Relaxed structures from a DFT study of Mo on Sn's site in SnO (P4/nmm)

They can include metastable forms and reference structures, such as a clean host or a free molecule. Learned potentials proposed many of the starting structures, and made any amorphous part.

A periodic cell (MoO24Sn23, charge +4), relaxed in r2SCAN+rVV10:
48
Lattice="7.5891 -3.7946 4.7668 3.7946 7.5891 -4.7668 -3.7946 7.5891 4.7668" pbc="T T T"
Sn 6.576 6.649 -1.174
Sn 2.86 6.684 -1.179
Sn 2.884 10.385 -1.187
Sn 2.889 2.902 -1.144
O 8.528 6.604 -0.051
O 4.701 2.811 0.015
O 8.554 2.902 -0.001
O 6.584 4.732 -0.014
O 2.828 4.757 -0.026
O 4.71 6.642 0.002
O 0.954 6.691 -0.029
O 2.862 8.536 -0.006
O 6.629 8.512 -0.003
O 0.961 10.392 -0.038
O 4.736 10.422 0.014
O 2.74 0.942 0.109
O 0.966 2.786 0.166
O 0.956 14.291 0.16
Mo 0.93 0.945 0.747
Sn 4.718 4.763 1.149
Sn 0.957 8.541 1.117
Sn 4.739 8.522 1.143
Sn 4.828 0.967 1.202
Sn 8.41 4.762 1.179
Sn 0.968 4.857 1.165
Sn 1 12.217 1.162
Sn 6.596 -0.864 3.61
Sn 2.816 2.821 3.611
Sn 6.614 2.87 3.611
Sn -0.871 6.593 3.606
Sn 6.613 6.618 3.626
Sn 2.88 6.664 3.642
Sn 6.595 10.342 3.614
Sn 2.838 10.424 3.624
O -0.951 4.734 4.726
O 2.842 4.753 4.73
O 6.693 0.963 4.765
O 4.723 2.82 4.753
O 6.625 4.739 4.769
O 0.946 6.702 4.763
O 4.747 6.664 4.805
O 6.693 8.521 4.78
O 2.901 8.568 4.808
O 6.75 -2.833 4.885
Sn 4.728 0.934 5.899
Sn 0.967 4.734 5.894
Sn 4.73 4.727 5.913
Sn 4.777 8.563 5.938

A periodic cell (MoO24Sn23, charge +2, atomic moments summing to 1.7 μB), relaxed in r2SCAN+rVV10:
48
Lattice="7.5891 -3.7946 4.7668 3.7946 7.5891 -4.7668 -3.7946 7.5891 4.7668" pbc="T T T"
Sn 2.9 6.721 -1.16
Sn 2.891 10.374 -1.153
Sn 2.863 2.837 -1.133
Sn 6.568 6.681 -1.136
O 2.829 4.761 -0.083
O 0.981 6.686 -0.072
O 0.959 10.39 -0.053
O 4.713 2.803 0.004
O 8.551 2.883 -0.006
O 6.588 4.751 -0.017
O 6.622 8.527 0.043
O 4.738 10.441 0.036
O 0.961 2.759 0.132
O 10.496 4.771 0.129
O 4.718 6.648 0.059
O 2.87 8.55 0.053
O 0.938 14.325 0.117
O 2.776 0.931 0.167
Mo 0.938 0.95 0.946
Sn 4.708 4.736 1.146
Sn 0.978 4.842 1.127
Sn 0.929 8.532 1.136
Sn 0.964 12.247 1.133
Sn 4.815 0.954 1.199
Sn 8.453 4.762 1.159
Sn 4.744 8.547 1.223
Sn 6.619 -0.927 3.627
Sn 2.796 2.794 3.602
Sn 6.633 2.857 3.565
Sn -0.914 6.64 3.638
Sn 6.621 6.61 3.59
Sn 2.873 6.662 3.613
Sn 2.838 10.424 3.615
Sn 6.613 10.417 3.626
O 4.72 -0.944 4.713
O 6.701 0.96 4.741
O 4.716 2.807 4.698
O -0.961 4.727 4.717
O 2.836 4.727 4.699
O 6.614 4.712 4.741
O 6.687 8.532 4.729
O 0.957 6.679 4.76
O 4.758 6.653 4.785
O 2.888 8.557 4.809
Sn 4.752 0.962 5.893
Sn 4.726 4.715 5.889
Sn 0.972 4.752 5.893
Sn 4.785 8.547 5.915

A periodic cell (MoO24Sn23, atomic moments summing to 1.8 μB), relaxed in r2SCAN+rVV10:
48
Lattice="7.5891 -3.7946 4.7668 3.7946 7.5891 -4.7668 -3.7946 7.5891 4.7668" pbc="T T T"
Sn 2.878 6.684 -1.203
Sn 6.566 6.68 -1.202
Sn 2.882 10.404 -1.213
Sn 2.894 2.832 -1.104
O 4.769 2.828 0.035
O 2.839 4.71 0.006
O 6.62 4.757 0.007
O 4.714 6.636 0.011
O 0.965 6.652 0.011
O 6.611 8.546 -0.018
O 2.843 8.551 -0.025
O 0.951 10.443 -0.008
O 2.904 0.933 0.121
O 0.954 2.754 0.052
O 8.513 2.852 0.05
O 10.371 4.747 0.097
Mo 0.938 0.94 0.844
Sn 0.953 8.548 1.136
Sn 4.732 8.551 1.142
Sn 4.798 0.941 1.205
Sn 0.969 4.781 1.157
Sn 4.743 4.752 1.169
Sn 8.48 4.778 1.192
Sn 0.97 12.303 1.159
Sn 2.789 2.802 3.535
Sn 6.581 -0.955 3.636
Sn 6.658 2.846 3.601
Sn -0.888 6.648 3.649
Sn 2.873 6.636 3.619
Sn 6.643 6.645 3.615
Sn 2.85 10.44 3.642
Sn 6.565 10.433 3.643
O 4.748 2.822 4.711
O 2.852 4.729 4.736
O 4.706 -0.916 4.753
O 6.68 0.932 4.76
O 0.932 2.866 4.758
O 6.646 4.741 4.754
O -0.951 4.779 4.779
O 0.993 6.648 4.781
O 4.758 6.64 4.782
O -2.859 6.723 4.789
O 2.873 8.533 4.78
O 6.65 8.557 4.779
Sn 4.725 0.971 5.898
Sn 0.973 4.738 5.916
Sn 4.732 4.708 5.896
Sn 4.748 8.527 5.952

A periodic cell (MoO24Sn23, atomic moments summing to 3.3 μB), relaxed in r2SCAN+rVV10:
48
Lattice="7.5891 -3.7946 4.7668 3.7946 7.5891 -4.7668 -3.7946 7.5891 4.7668" pbc="T T T"
Sn 2.873 6.682 -1.187
Sn 6.615 6.672 -1.189
Sn 2.867 10.406 -1.187
Sn 2.873 2.868 -1.122
O 4.756 2.849 0.02
O 8.516 2.848 0.046
O 2.869 4.766 -0.018
O 6.631 4.764 -0.016
O 0.961 6.66 -0.019
O 4.744 6.662 -0.007
O 2.848 8.548 0.003
O 0.945 10.431 -0.015
O 2.869 12.308 0.01
O 2.889 0.942 0.063
O 0.962 2.89 0.054
O 10.39 4.746 0.073
O 0.945 14.179 0.06
Mo 0.951 0.948 0.845
Sn 4.754 4.772 1.15
Sn 0.945 8.541 1.145
Sn 4.766 0.949 1.181
Sn 0.971 4.785 1.154
Sn 8.499 4.768 1.182
Sn 4.748 8.548 1.16
Sn 0.964 12.296 1.172
Sn 2.818 2.81 3.547
Sn 6.644 2.853 3.603
Sn 2.849 6.642 3.609
Sn 6.626 6.64 3.625
Sn 2.849 10.436 3.627
Sn 6.611 -0.921 3.652
Sn -0.918 6.609 3.655
Sn 6.599 10.401 3.667
O 0.954 2.833 4.745
O 4.731 2.836 4.723
O 2.843 4.719 4.715
O 4.722 -0.918 4.771
O 2.837 0.955 4.759
O 6.651 0.969 4.777
O 6.629 4.74 4.766
O 0.973 6.632 4.784
O 4.727 6.63 4.785
O 2.852 8.537 4.777
O 6.622 8.521 4.803
Sn 4.727 0.979 5.913
Sn 0.981 4.713 5.908
Sn 4.721 4.716 5.9
Sn 4.724 8.521 5.948

A periodic cell (MoO24Sn23, charge -2, atomic moments summing to 1.9 μB), relaxed in r2SCAN+rVV10:
48
Lattice="7.5891 -3.7946 4.7668 3.7946 7.5891 -4.7668 -3.7946 7.5891 4.7668" pbc="T T T"
Sn 3.307 10.088 -1.751
Sn 3.044 6.868 -1.566
Sn 6.625 6.682 -1.195
Sn 2.838 2.816 -1.031
O 2.848 8.562 -0.181
O 4.706 6.642 -0.122
O 4.791 2.797 0.045
O 8.492 2.857 0.023
O 10.356 4.726 0.026
O 6.624 4.767 -0.016
O 0.877 6.649 0.039
O 8.525 6.657 0.044
O 6.63 8.521 0.003
O 0.879 2.812 0.063
O 2.84 4.603 0.087
O 0.854 14.259 0.113
O 0.779 10.464 0.158
O 2.791 0.948 0.278
Mo 0.813 0.962 0.989
Sn 4.705 4.803 1.126
Sn 1.013 8.554 1.081
Sn 4.687 8.562 1.07
Sn 4.831 0.953 1.225
Sn 0.992 4.825 1.157
Sn 8.485 4.767 1.193
Sn 0.975 12.279 1.196
Sn 2.865 2.804 3.539
Sn 6.589 -0.929 3.629
Sn 6.663 2.837 3.646
Sn 2.868 6.63 3.604
Sn 2.835 10.437 3.619
Sn 6.571 10.401 3.638
Sn 6.671 6.656 3.676
Sn -0.959 6.633 3.771
O 0.983 2.855 4.705
O 2.861 4.742 4.733
O 2.891 8.54 4.746
O 6.635 0.933 4.78
O 4.757 2.823 4.81
O 6.613 4.729 4.769
O 4.752 6.638 4.798
O 1.011 6.697 4.79
O 6.585 8.579 4.794
O -0.95 4.924 4.974
Sn 0.953 4.702 5.902
Sn 4.734 4.727 5.923
Sn 4.75 0.949 5.983
Sn 4.735 8.541 5.972

A periodic cell (MoO24Sn23, charge -4), relaxed in r2SCAN+rVV10:
48
Lattice="7.5891 -3.7946 4.7668 3.7946 7.5891 -4.7668 -3.7946 7.5891 4.7668" pbc="T T T"
Sn 3.185 6.992 -1.749
Sn 3.16 10.159 -1.746
Sn 6.517 6.768 -1.412
Sn 2.837 2.818 -1.029
O 2.803 8.549 -0.175
O 4.727 6.638 -0.122
O 0.894 2.766 0.035
O 6.611 4.687 0.038
O 8.51 6.64 0.047
O 4.796 2.774 0.059
O 8.513 2.847 0.059
O 10.379 4.739 0.14
O 0.929 14.296 0.097
O 2.858 0.923 0.179
O 2.839 4.543 0.181
O 0.772 6.588 0.199
O 0.818 10.517 0.225
Sn 4.713 8.578 0.984
Mo 0.919 0.956 1.131
Sn 1.015 8.539 1.102
Sn 4.811 0.921 1.215
Sn 0.959 4.744 1.17
Sn 4.719 4.809 1.174
Sn 8.432 4.797 1.191
Sn 1.041 12.328 1.238
Sn 2.507 2.467 2.993
Sn 2.909 6.605 3.65
Sn 6.568 -1.005 3.664
Sn 6.683 2.824 3.669
Sn -0.944 6.635 3.732
Sn 6.755 6.719 3.667
Sn 2.846 10.435 3.666
Sn 6.633 10.471 3.712
O 0.936 2.877 4.589
O 6.64 0.842 4.74
O 2.836 0.95 4.66
O 6.719 4.796 4.681
O 0.999 6.679 4.767
O 4.859 6.689 4.752
O 2.905 8.51 4.806
O 6.653 8.641 4.839
O 4.966 2.865 4.889
O 2.924 4.91 4.892
O -0.927 4.932 4.961
Sn 4.698 0.997 5.9
Sn 1.019 4.67 5.882
Sn 4.791 4.723 5.9
Sn 4.791 8.53 6.012

A periodic cell (MoO24Sn23, charge -4, atomic moments summing to 1.8 μB), relaxed in r2SCAN+rVV10:
48
Lattice="7.5891 -3.7946 4.7668 3.7946 7.5891 -4.7668 -3.7946 7.5891 4.7668" pbc="T T T"
Sn 3.196 6.982 -1.707
Sn 3.149 10.169 -1.737
Sn 6.637 6.627 -1.271
Sn 2.841 2.881 -1.064
O 2.809 8.546 -0.181
O 4.74 6.633 -0.113
O 2.863 0.968 0.045
O 8.508 2.832 0.02
O 6.643 4.708 0.034
O 8.529 6.606 0.043
O 0.9 2.804 0.066
O 4.792 2.819 0.067
O 10.372 4.718 0.054
O 0.941 14.3 0.135
O 2.836 4.576 0.207
O 0.771 6.605 0.16
O 0.809 10.507 0.192
Sn 4.721 8.573 0.997
Mo 0.943 0.983 1.108
Sn 0.997 8.55 1.08
Sn 4.749 0.924 1.194
Sn 0.961 4.786 1.206
Sn 4.708 4.804 1.198
Sn 8.493 4.759 1.191
Sn 1.028 12.317 1.245
Sn 2.536 2.418 3.015
Sn 6.599 -0.982 3.65
Sn 6.647 2.813 3.671
Sn -0.967 6.6 3.704
Sn 2.886 6.609 3.662
Sn 6.727 6.728 3.65
Sn 2.828 10.422 3.663
Sn 6.647 10.45 3.685
O 0.958 2.854 4.606
O 2.859 0.916 4.664
O 6.689 4.803 4.658
O 6.619 0.846 4.77
O 0.956 6.669 4.754
O 4.854 6.729 4.752
O 2.857 8.509 4.8
O 4.955 2.867 4.936
O 2.925 4.943 4.93
O 6.661 8.653 4.855
O -0.942 4.9 4.955
Sn 4.714 0.993 5.929
Sn 1 4.668 5.87
Sn 4.8 4.748 5.905
Sn 4.779 8.552 6

A periodic cell (MoO24Sn23, charge -3, atomic moments summing to 1 μB), relaxed in r2SCAN+rVV10:
48
Lattice="7.5891 -3.7946 4.7668 3.7946 7.5891 -4.7668 -3.7946 7.5891 4.7668" pbc="T T T"
Sn 3.231 6.988 -1.713
Sn 3.124 10.186 -1.711
Sn 6.645 6.618 -1.245
Sn 2.856 2.839 -1.042
O 2.824 8.543 -0.194
O 4.742 6.625 -0.105
O 0.884 2.797 0.042
O 6.632 4.716 0.035
O 4.806 2.797 0.057
O 8.513 2.847 0.067
O 8.493 6.626 0.055
O 0.933 14.3 0.114
O 2.845 0.961 0.21
O 2.832 4.562 0.167
O 10.364 4.738 0.151
O 0.771 6.597 0.176
O 0.846 10.502 0.163
Mo 0.905 0.976 1.034
Sn 4.713 8.568 1.001
Sn 1.006 8.542 1.085
Sn 4.824 0.943 1.224
Sn 0.952 4.765 1.167
Sn 4.691 4.791 1.191
Sn 8.453 4.761 1.234
Sn 1.051 12.303 1.209
Sn 2.485 2.418 3.013
Sn 2.899 6.62 3.642
Sn 6.563 -0.988 3.661
Sn 6.665 2.834 3.667
Sn -0.929 6.652 3.729
Sn 6.738 6.711 3.651
Sn 2.854 10.421 3.66
Sn 6.62 10.456 3.705
O 0.941 2.856 4.58
O 6.612 0.847 4.746
O 2.835 0.926 4.661
O 6.699 4.804 4.686
O 4.844 6.7 4.744
O 0.985 6.709 4.781
O 2.906 8.52 4.801
O 6.661 8.633 4.836
O 4.938 2.877 4.877
O -0.916 4.913 4.91
O 2.907 4.916 4.869
Sn 4.695 1.031 5.91
Sn 1.02 4.671 5.858
Sn 4.774 4.735 5.894
Sn 4.79 8.526 6.002

A periodic cell (MoO24Sn23, charge -1, atomic moments summing to 2.7 μB), relaxed in r2SCAN+rVV10:
48
Lattice="7.5891 -3.7946 4.7668 3.7946 7.5891 -4.7668 -3.7946 7.5891 4.7668" pbc="T T T"
Sn 2.884 6.699 -1.239
Sn 6.589 6.679 -1.247
Sn 2.892 10.392 -1.238
Sn 2.858 2.877 -1.109
O 4.749 2.846 0.033
O 6.633 4.748 0.012
O 2.86 4.751 0.014
O 4.738 6.649 -0.035
O 0.945 6.664 0.003
O 2.842 8.548 -0.025
O 0.939 10.436 -0.005
O 2.877 12.328 0.036
O 2.876 0.943 0.071
O 8.525 2.848 0.055
O 0.953 2.884 0.072
O 10.404 4.738 0.082
O 0.946 14.18 0.074
Mo 0.949 0.945 0.863
Sn 0.951 8.548 1.137
Sn 4.755 8.545 1.115
Sn 4.753 0.952 1.19
Sn 0.97 4.79 1.166
Sn 4.752 4.777 1.166
Sn 8.501 4.775 1.19
Sn 0.984 12.289 1.182
Sn 2.791 2.781 3.475
Sn 6.64 2.853 3.611
Sn 2.85 6.643 3.619
Sn 6.632 6.652 3.632
Sn 6.614 -0.936 3.653
Sn -0.927 6.604 3.666
Sn 2.848 10.444 3.65
Sn 6.606 10.398 3.674
O 2.846 0.946 4.72
O 0.961 2.84 4.72
O 4.745 2.835 4.734
O 2.847 4.737 4.713
O 4.739 -0.929 4.775
O 6.651 0.961 4.773
O 6.631 4.75 4.764
O 0.974 6.644 4.79
O 4.732 6.641 4.787
O 2.853 8.544 4.794
O 6.623 8.526 4.823
Sn 4.721 0.968 5.91
Sn 0.99 4.712 5.912
Sn 4.706 4.709 5.893
Sn 4.729 8.528 5.969

A periodic cell (MoO24Sn23, charge +1, atomic moments summing to 0.9 μB), relaxed in r2SCAN+rVV10:
48
Lattice="7.5891 -3.7946 4.7668 3.7946 7.5891 -4.7668 -3.7946 7.5891 4.7668" pbc="T T T"
Sn 2.887 6.707 -1.183
Sn 6.569 6.665 -1.172
Sn 2.888 10.387 -1.181
Sn 2.852 2.849 -1.129
O 4.715 2.804 0.012
O 8.561 2.879 0.007
O 2.825 4.743 -0.044
O 6.598 4.735 0.016
O 4.718 6.64 0.032
O 0.966 6.678 -0.032
O 6.624 8.522 -0.001
O 2.864 8.553 0.023
O 0.947 10.404 -0.026
O 2.776 0.932 0.125
O 0.956 2.781 0.119
O 0.938 14.296 0.097
Mo 0.941 0.946 0.894
Sn 0.971 4.826 1.147
Sn 0.94 8.538 1.145
Sn 4.796 0.953 1.197
Sn 4.712 4.743 1.16
Sn 8.475 4.764 1.174
Sn 4.748 8.547 1.179
Sn 0.964 12.261 1.15
Sn 6.619 -0.926 3.63
Sn 2.796 2.8 3.565
Sn 6.637 2.857 3.59
Sn -0.922 6.627 3.637
Sn 6.63 6.618 3.604
Sn 2.874 6.665 3.618
Sn 2.842 10.431 3.633
Sn 6.615 10.411 3.62
O 4.733 -0.95 4.73
O 4.725 2.815 4.716
O 2.841 4.747 4.709
O 6.676 8.536 4.739
O 6.687 0.956 4.756
O 0.95 2.857 4.775
O -0.956 4.743 4.753
O 6.62 4.722 4.757
O 0.957 6.68 4.762
O 4.762 6.655 4.787
O 2.887 8.559 4.82
O 6.708 -2.828 4.858
Sn 4.734 0.956 5.893
Sn 0.977 4.747 5.898
Sn 4.72 4.715 5.896
Sn 4.787 8.546 5.931

A periodic cell (MoO24Sn23, charge +1, atomic moments summing to 2.5 μB), relaxed in r2SCAN+rVV10:
48
Lattice="7.5891 -3.7946 4.7668 3.7946 7.5891 -4.7668 -3.7946 7.5891 4.7668" pbc="T T T"
Sn 2.881 6.717 -1.167
Sn 6.612 6.658 -1.157
Sn 2.884 10.363 -1.155
Sn 2.836 2.898 -1.147
O 2.845 4.801 -0.055
O 0.955 6.694 -0.054
O 4.704 2.825 -0.011
O 8.573 2.869 0.003
O 6.615 4.738 -0.003
O 4.745 6.652 0.021
O 6.65 8.51 0.024
O 0.955 10.389 -0.042
O 4.763 10.408 0.023
O 2.872 12.273 -0.023
O 2.742 0.951 0.06
O 0.949 2.913 0.111
O 2.865 8.539 0.07
O 0.953 14.17 0.124
Mo 0.946 0.957 0.877
Sn 0.966 4.834 1.148
Sn 4.722 4.752 1.145
Sn 4.778 0.966 1.178
Sn 8.497 4.751 1.159
Sn 0.928 8.536 1.159
Sn 4.762 8.532 1.206
Sn 0.969 12.253 1.162
Sn 6.648 -0.88 3.631
Sn 2.814 2.794 3.594
Sn 6.621 2.876 3.593
Sn -0.951 6.587 3.638
Sn 6.615 6.608 3.613
Sn 2.85 6.676 3.605
Sn 2.848 10.427 3.613
Sn 6.646 10.367 3.639
O 4.759 -0.961 4.739
O 4.708 2.832 4.735
O 2.823 4.742 4.683
O 6.746 -2.835 4.799
O 6.656 1.001 4.764
O 6.6 4.732 4.776
O 0.933 6.681 4.763
O 4.725 6.651 4.788
O 6.654 8.49 4.771
O 2.868 8.571 4.817
Sn 4.744 0.957 5.906
Sn 0.984 4.734 5.892
Sn 4.7 4.73 5.899
Sn 4.763 8.541 5.939

A periodic cell (MoO24Sn23, charge +3, atomic moments summing to 0.8 μB), relaxed in r2SCAN+rVV10:
48
Lattice="7.5891 -3.7946 4.7668 3.7946 7.5891 -4.7668 -3.7946 7.5891 4.7668" pbc="T T T"
Sn 2.892 6.719 -1.179
Sn 6.56 6.671 -1.165
Sn 2.882 10.363 -1.178
Sn 2.898 2.873 -1.145
O 2.827 4.762 -0.071
O 0.972 6.688 -0.072
O 4.714 2.811 0.018
O 8.547 2.887 -0.013
O 6.586 4.745 -0.022
O 4.716 6.653 0.037
O 2.872 8.543 0.038
O 6.623 8.524 0.005
O 0.959 10.382 -0.042
O 4.736 10.437 -0.003
O 0.974 2.748 0.138
O 0.938 14.329 0.136
O 2.776 0.941 0.18
O 10.493 4.772 0.165
Mo 0.918 0.931 0.796
Sn 0.98 4.859 1.126
Sn 0.941 8.524 1.134
Sn 0.979 12.22 1.131
Sn 4.832 0.964 1.199
Sn 4.713 4.754 1.154
Sn 8.418 4.768 1.165
Sn 4.753 8.551 1.181
Sn 6.582 -0.881 3.606
Sn 2.818 2.815 3.589
Sn 6.623 2.866 3.574
Sn -0.863 6.62 3.616
Sn 6.619 6.6 3.601
Sn 2.894 6.662 3.62
Sn 2.83 10.423 3.611
Sn 6.556 10.363 3.588
O 4.716 -0.953 4.701
O 6.703 0.954 4.745
O 4.728 2.812 4.718
O -0.965 4.731 4.7
O 2.845 4.738 4.71
O 6.691 8.533 4.733
O 6.617 4.716 4.75
O 0.96 6.686 4.755
O 4.762 6.662 4.796
O 2.891 8.561 4.808
Sn 4.728 0.951 5.886
Sn 0.967 4.736 5.871
Sn 4.73 4.72 5.899
Sn 4.782 8.555 5.923

A periodic cell (MoO50Sn49, charge +2, atomic moments summing to 1.7 μB), relaxed in r2SCAN+rVV10:
100
Lattice="0 -11.3837 4.7668 -7.5891 3.7946 9.5336 -11.3837 3.7946 -4.7668" pbc="T T T"
Sn -12.313 -0.94 -1.173
Sn -8.545 -0.947 -1.169
Sn -12.284 2.911 -1.152
Sn -8.588 2.922 -1.152
O -12.309 0.998 -0.062
O -8.559 0.998 -0.071
O -14.209 2.87 -0.059
O -12.292 -2.87 -0.022
O -8.571 -2.87 -0.005
O -4.745 -2.841 0.038
O -6.686 -0.961 0.022
O -10.431 -0.936 0.008
O -2.849 -0.923 -0.01
O -4.789 0.957 0.008
O -10.432 2.88 0.035
O -10.428 -4.845 0.128
Mo -10.43 -6.648 0.946
Sn -14.201 0.972 1.123
Sn -10.434 0.973 1.142
Sn -6.696 0.984 1.129
Sn -14.253 4.741 1.135
Sn -6.556 -6.642 1.191
Sn -6.653 -2.85 1.167
Sn -10.437 -2.789 1.178
Sn -2.829 -2.842 1.161
Sn -2.927 0.944 1.181
Sn -4.746 -8.54 3.599
Sn -0.961 -8.542 3.639
Sn -12.275 -4.809 3.62
Sn -8.585 -4.798 3.618
Sn -4.707 -4.746 3.597
Sn -4.755 -0.956 3.6
Sn -12.326 -0.948 3.596
Sn -8.541 -0.949 3.597
Sn -16.12 2.818 3.619
Sn -12.346 2.855 3.631
Sn -8.541 2.855 3.616
O -6.67 -8.5 4.708
O -14.195 -4.778 4.701
O -6.643 -4.767 4.689
O -12.306 -2.892 4.705
O -8.555 -2.89 4.712
O -4.763 0.936 4.744
O -2.833 -8.583 4.76
O -12.324 -6.646 4.83
O -8.545 -6.627 4.824
O -4.695 -6.644 4.755
O -10.432 -4.768 4.813
O -2.797 -4.749 4.768
O -4.723 -2.856 4.753
O -14.196 -0.976 4.769
O -6.654 -0.968 4.758
O -10.437 -0.941 4.757
O -16.105 0.914 4.763
O -12.341 0.95 4.77
O -8.54 0.947 4.754
O -10.445 2.848 4.77
O -6.633 2.841 4.752
O -14.249 2.852 4.804
O -12.352 4.749 4.808
O -16.154 4.755 4.764
O -0.864 -10.444 4.916
O -18.018 6.726 4.905
Sn -6.616 -6.633 5.904
Sn -2.825 -6.645 5.914
Sn -14.197 -2.886 5.879
Sn -6.649 -2.877 5.879
Sn -10.432 -2.843 5.906
Sn -14.223 0.923 5.928
Sn -6.647 0.944 5.904
Sn -10.433 0.951 5.911
Sn -14.238 4.745 5.936
Sn -10.43 -6.637 6.005
Sn -18.013 4.67 5.958
Sn -4.748 -8.548 8.355
Sn -16.098 -4.759 8.417
Sn -8.528 -4.774 8.388
Sn -4.714 -4.77 8.367
Sn -12.303 -4.75 8.403
Sn -8.513 -0.971 8.387
Sn -16.095 -0.946 8.417
Sn -12.298 -0.95 8.403
Sn -12.365 2.839 8.394
Sn -8.551 2.827 8.416
O -4.712 -6.672 9.519
O -6.611 -4.772 9.512
O -14.231 -4.709 9.544
O -8.517 -2.872 9.532
O -14.225 -0.983 9.541
O -8.491 0.964 9.539
O -8.533 -6.653 9.561
O -10.419 -4.763 9.558
O -12.283 -2.845 9.566
O -6.623 -0.985 9.568
O -10.396 -0.936 9.563
O -16.199 -2.851 9.687
Sn -10.427 -6.652 10.704
Sn -6.617 -6.66 10.684
Sn -10.387 -2.863 10.701
Sn -6.618 -2.9 10.685

A periodic cell (MoO50Sn49, atomic moments summing to 3.3 μB), relaxed in r2SCAN+rVV10:
100
Lattice="0 -11.3837 4.7668 -7.5891 3.7946 9.5336 -11.3837 3.7946 -4.7668" pbc="T T T"
Sn -12.327 -0.945 -1.161
Sn -8.533 -0.949 -1.153
Sn -12.307 2.871 -1.21
Sn -8.556 2.868 -1.203
O -10.427 -4.706 0.036
O -12.336 -2.836 0.014
O -8.526 -2.839 0.015
O -4.743 -2.849 0.011
O -10.432 -0.953 -0.001
O -2.855 -0.957 0.03
O -6.641 -0.943 0.005
O -12.321 0.966 -0.037
O -8.544 0.963 -0.034
O -4.741 0.957 0.006
O -14.22 2.856 -0.045
O -10.433 2.856 -0.029
Mo -10.431 -6.645 0.816
Sn -14.221 0.97 1.12
Sn -10.434 0.964 1.126
Sn -6.658 0.971 1.131
Sn -14.222 4.737 1.125
Sn -6.629 -6.651 1.18
Sn -2.859 -2.863 1.176
Sn -10.431 -2.832 1.18
Sn -6.63 -2.833 1.17
Sn -2.862 0.956 1.183
Sn -4.74 -8.534 3.613
Sn -0.98 -8.509 3.631
Sn -12.31 -4.769 3.56
Sn -8.562 -4.769 3.555
Sn -4.742 -4.738 3.599
Sn -12.33 -0.955 3.593
Sn -8.54 -0.949 3.593
Sn -4.751 -0.945 3.598
Sn -16.127 2.834 3.623
Sn -12.326 2.84 3.616
Sn -8.535 2.846 3.612
O -6.648 -8.524 4.733
O -12.327 -6.642 4.746
O -8.543 -6.639 4.741
O -14.218 -4.758 4.731
O -10.435 -4.753 4.739
O -6.654 -4.746 4.723
O -12.325 -2.864 4.732
O -8.55 -2.86 4.723
O -0.987 -10.437 4.809
O -2.852 -8.524 4.784
O -4.737 -6.628 4.756
O -2.84 -4.733 4.756
O -4.747 -2.84 4.75
O -14.218 -0.959 4.76
O -10.434 -0.951 4.75
O -6.651 -0.949 4.755
O -16.122 0.941 4.777
O -12.325 0.939 4.761
O -8.536 0.947 4.758
O -4.751 0.945 4.757
O -14.222 2.834 4.768
O -10.429 2.837 4.767
O -6.638 2.845 4.765
O -16.117 4.723 4.788
O -12.323 4.728 4.78
O -18.025 6.593 4.805
Sn -10.432 -6.641 5.901
Sn -6.649 -6.632 5.888
Sn -2.856 -6.618 5.93
Sn -14.212 -2.869 5.897
Sn -10.433 -2.858 5.889
Sn -6.656 -2.858 5.885
Sn -14.217 0.937 5.916
Sn -10.431 0.937 5.913
Sn -6.642 0.945 5.915
Sn -14.214 4.719 5.938
Sn -18.021 4.724 5.951
Sn -4.744 -8.542 8.366
Sn -16.091 -4.788 8.397
Sn -12.326 -4.757 8.393
Sn -8.537 -4.752 8.39
Sn -4.738 -4.746 8.381
Sn -12.333 -0.955 8.394
Sn -8.539 -0.959 8.393
Sn -16.086 -0.92 8.396
Sn -12.332 2.847 8.398
Sn -8.576 2.806 8.402
O -8.533 -6.647 9.545
O -4.737 -6.649 9.528
O -10.434 -4.754 9.545
O -6.635 -4.752 9.537
O -12.334 -2.857 9.545
O -8.538 -2.855 9.542
O -10.44 -0.959 9.545
O -14.217 -4.767 9.552
O -16.084 -2.857 9.568
O -6.641 -0.958 9.55
O -14.219 -0.948 9.559
O -8.548 0.932 9.559
Sn -10.427 -6.654 10.696
Sn -6.629 -6.649 10.691
Sn -10.435 -2.856 10.693
Sn -6.639 -2.858 10.694
